Relaxed structures: ZrNb2Si2C5

In ZrNb2Si2C5, one C atom in 20 (next to 3 Nb and 1 Si) was replaced by N, P or Ge. All runs used one cell of 40 atoms, in which the atoms and the lattice relaxed.

ZrNb2Si2C5 (P3m1), relaxed in r2SCAN:
{"group": "P3m1", "cell": {"a": 3.289, "c": 13.932}, "sites": [["C", "1a", 0, 0, 0.0478], ["C", "1a", 0, 0, 0.4535], ["C", "1b", "1/3", "2/3", 0.6608], ["C", "1c", "2/3", "1/3", 0.2252], ["C", "1c", "2/3", "1/3", 0.8708], ["Nb", "1a", 0, 0, 0.6015], ["Nb", "1b", "1/3", "2/3", 0.8078], ["Si", "1a", 0, 0, 0.1863], ["Si", "1c", "2/3", "1/3", 0.0076], ["Zr", "1c", "2/3", "1/3", 0.3887]]}

ZrNb2Si2C5 (P3m1), relaxed in PBEsol:
{"group": "P3m1", "cell": {"a": 3.269, "c": 13.89}, "sites": [["C", "1a", 0, 0, 0.0479], ["C", "1a", 0, 0, 0.4539], ["C", "1b", "1/3", "2/3", 0.2253], ["C", "1b", "1/3", "2/3", 0.8708], ["C", "1c", "2/3", "1/3", 0.6606], ["Nb", "1a", 0, 0, 0.601], ["Nb", "1c", "2/3", "1/3", 0.8073], ["Si", "1a", 0, 0, 0.1869], ["Si", "1b", "1/3", "2/3", 0.0082], ["Zr", "1b", "1/3", "2/3", 0.3881]]}

N substituting for C (next to 3 Nb and 1 Si) in ZrNb2Si2C5 (P3m1), 1 in 20, relaxed in r2SCAN:
{"group": "P3m1", "cell": {"a": 6.564, "c": 13.922}, "sites": [["C", "1a", 0, 0, 0.7765], ["C", "1b", "1/3", "2/3", 0.5462], ["C", "1b", "1/3", "2/3", 0.9525], ["C", "1c", "2/3", "1/3", 0.3396], ["C", "3d", 0.0044, 0.5022, 0.1303], ["C", "3d", 0.1675, 0.335, 0.3369], ["C", "3d", 0.3327, 0.1664, 0.5467], ["C", "3d", 0.3331, 0.1665, 0.9536], ["C", "3d", 0.5002, 0.0004, 0.7755], ["N", "1a", 0, 0, 0.1215], ["Nb", "1b", "1/3", "2/3", 0.3982], ["Nb", "1c", "2/3", "1/3", 0.1947], ["Nb", "3d", 0.1632, 0.3264, 0.1906], ["Nb", "3d", 0.3306, 0.1653, 0.3985], ["Si", "1a", 0, 0, 0.9907], ["Si", "1b", "1/3", "2/3", 0.814], ["Si", "3d", 0.0018, 0.5009, 0.9935], ["Si", "3d", 0.3338, 0.1669, 0.8144], ["Zr", "1a", 0, 0, 0.6124], ["Zr", "3d", 0.0005, 0.5002, 0.6112]]}

N substituting for C (next to 3 Nb and 1 Si) in ZrNb2Si2C5 (P3m1), 1 in 20, relaxed in PBEsol:
{"group": "P3m1", "cell": {"a": 6.524, "c": 13.879}, "sites": [["C", "1a", 0, 0, 0.7765], ["C", "1b", "1/3", "2/3", 0.5459], ["C", "1b", "1/3", "2/3", 0.9524], ["C", "1c", "2/3", "1/3", 0.3403], ["C", "3d", 0.004, 0.502, 0.1305], ["C", "3d", 0.1677, 0.3354, 0.3369], ["C", "3d", 0.3329, 0.1664, 0.5464], ["C", "3d", 0.3334, 0.1667, 0.9534], ["C", "3d", 0.5002, 0.0003, 0.7755], ["N", "1a", 0, 0, 0.1215], ["Nb", "1b", "1/3", "2/3", 0.3988], ["Nb", "1c", "2/3", "1/3", 0.1953], ["Nb", "3d", 0.1628, 0.3256, 0.1907], ["Nb", "3d", 0.3301, 0.165, 0.399], ["Si", "1a", 0, 0, 0.9897], ["Si", "1b", "1/3", "2/3", 0.8134], ["Si", "3d", 0.0017, 0.5008, 0.993], ["Si", "3d", 0.334, 0.167, 0.8138], ["Zr", "1a", 0, 0, 0.6129], ["Zr", "3d", 0.0004, 0.5002, 0.6119]]}

P substituting for C (next to 3 Nb and 1 Si) in ZrNb2Si2C5 (P3m1), 1 in 20, relaxed in r2SCAN:
{"group": "P3m1", "cell": {"a": 6.611, "c": 14.103}, "sites": [["C", "1a", 0, 0, 0.7769], ["C", "1b", "1/3", "2/3", 0.5488], ["C", "1b", "1/3", "2/3", 0.951], ["C", "1c", "2/3", "1/3", 0.3385], ["C", "3d", 0.0013, 0.5006, 0.7723], ["C", "3d", 0.165, 0.33, 0.3468], ["C", "3d", 0.3314, 0.1657, 0.5483], ["C", "3d", 0.3388, 0.1694, 0.9468], ["C", "3d", 0.5038, 0.0077, 0.1273], ["Nb", "1b", "1/3", "2/3", 0.4015], ["Nb", "1c", "2/3", "1/3", 0.1886], ["Nb", "3d", 0.1854, 0.3708, 0.2025], ["Nb", "3d", 0.3372, 0.1686, 0.402], ["P", "1a", 0, 0, 0.1238], ["Si", "1a", 0, 0, 0.9673], ["Si", "1b", "1/3", "2/3", 0.8129], ["Si", "3d", 0.3388, 0.1694, 0.8105], ["Si", "3d", 0.5002, 0.0005, 0.9917], ["Zr", "1a", 0, 0, 0.6134], ["Zr", "3d", 0.5001, 0.0002, 0.6109]]}

P substituting for C (next to 3 Nb and 1 Si) in ZrNb2Si2C5 (P3m1), 1 in 20, relaxed in PBEsol:
{"group": "P3m1", "cell": {"a": 6.568, "c": 14.052}, "sites": [["C", "1a", 0, 0, 0.7788], ["C", "1b", "1/3", "2/3", 0.5476], ["C", "1b", "1/3", "2/3", 0.9509], ["C", "1c", "2/3", "1/3", 0.3381], ["C", "3d", 0.0017, 0.5008, 0.7721], ["C", "3d", 0.1642, 0.3284, 0.3473], ["C", "3d", 0.33, 0.165, 0.5482], ["C", "3d", 0.3399, 0.1699, 0.9469], ["C", "3d", 0.5033, 0.0066, 0.1274], ["Nb", "1b", "1/3", "2/3", 0.4012], ["Nb", "1c", "2/3", "1/3", 0.1889], ["Nb", "3d", 0.185, 0.3699, 0.2032], ["Nb", "3d", 0.3384, 0.1692, 0.4026], ["P", "1a", 0, 0, 0.1226], ["Si", "1a", 0, 0, 0.964], ["Si", "1b", "1/3", "2/3", 0.8123], ["Si", "3d", 0.3397, 0.1699, 0.8098], ["Si", "3d", 0.5002, 0.0004, 0.9914], ["Zr", "1a", 0, 0, 0.6155], ["Zr", "3d", 0, 0.5, 0.6111]]}

Ge substituting for C (next to 3 Nb and 1 Si) in ZrNb2Si2C5 (P3m1), 1 in 20, relaxed in r2SCAN:
{"group": "P3m1", "cell": {"a": 6.629, "c": 14.075}, "sites": [["C", "1a", 0, 0, 0.7894], ["C", "1b", "1/3", "2/3", 0.5472], ["C", "1b", "1/3", "2/3", 0.9509], ["C", "1c", "2/3", "1/3", 0.339], ["C", "3d", 0.0017, 0.5009, 0.7711], ["C", "3d", 0.1633, 0.3266, 0.3493], ["C", "3d", 0.3247, 0.1624, 0.5498], ["C", "3d", 0.344, 0.172, 0.946], ["C", "3d", 0.5033, 0.0065, 0.1278], ["Ge", "1a", 0, 0, 0.1174], ["Nb", "1b", "1/3", "2/3", 0.3989], ["Nb", "1c", "2/3", "1/3", 0.1889], ["Nb", "3d", 0.1869, 0.3737, 0.2038], ["Nb", "3d", 0.3375, 0.1687, 0.4029], ["Si", "1a", 0, 0, 0.9458], ["Si", "1b", "1/3", "2/3", 0.8131], ["Si", "3d", 0.3478, 0.1739, 0.8105], ["Si", "3d", 0.5006, 0.0012, 0.9927], ["Zr", "1a", 0, 0, 0.6202], ["Zr", "3d", 0.0003, 0.5001, 0.609]]}

Ge substituting for C (next to 3 Nb and 1 Si) in ZrNb2Si2C5 (P3m1), 1 in 20, relaxed in PBEsol:
{"group": "P3m1", "cell": {"a": 6.581, "c": 14.037}, "sites": [["C", "1a", 0, 0, 0.7905], ["C", "1b", "1/3", "2/3", 0.5453], ["C", "1b", "1/3", "2/3", 0.9508], ["C", "1c", "2/3", "1/3", 0.3381], ["C", "3d", 0.0024, 0.5012, 0.7708], ["C", "3d", 0.1617, 0.3234, 0.3501], ["C", "3d", 0.323, 0.1615, 0.5498], ["C", "3d", 0.3437, 0.1718, 0.9462], ["C", "3d", 0.5027, 0.0054, 0.128], ["Ge", "1a", 0, 0, 0.1156], ["Nb", "1b", "1/3", "2/3", 0.3978], ["Nb", "1c", "2/3", "1/3", 0.1889], ["Nb", "3d", 0.1868, 0.3736, 0.2053], ["Nb", "3d", 0.3394, 0.1697, 0.4038], ["Si", "1a", 0, 0, 0.9418], ["Si", "1b", "1/3", "2/3", 0.8127], ["Si", "3d", 0.3492, 0.1746, 0.8096], ["Si", "3d", 0.5003, 0.0007, 0.9926], ["Zr", "1a", 0, 0, 0.6226], ["Zr", "3d", 0.0007, 0.5003, 0.609]]}
